Relaxed structures: La2TiScO6

In La2TiScO6, every Sc atom was replaced by Fe, Ga or In. Each began in the structure of La2TiScO6, and the atoms and the lattice relaxed within its symmetry.

La2TiInO6 (P4/mmm), unstable to distortion according to a learned potential, relaxed in PBEsol (VASP):
{"group": "P4/mmm", "cell": {"a": 4.039, "c": 7.976}, "sites": [["In", "1a", 0, 0, 0], ["La", "2h", 0.5, 0.5, 0.2588], ["O", "2e", 0, 0.5, 0.5], ["O", "2f", 0, 0.5, 0], ["O", "2g", 0, 0, 0.264], ["Ti", "1b", 0, 0, 0.5]]}

La2TiGaO6 (P4/mmm), held on the lattice of La2TiScO6, spin-polarized, relaxed in PBEsol (VASP):
{"group": "P4/mmm", "cell": {"a": 3.969, "c": 7.938}, "sites": [["Ga", "1a", 0, 0, 0], ["La", "2h", 0.5, 0.5, 0.2452], ["O", "2e", 0, 0.5, 0.5], ["O", "2f", 0, 0.5, 0], ["O", "2g", 0, 0, 0.2469], ["Ti", "1b", 0, 0, 0.5]]}
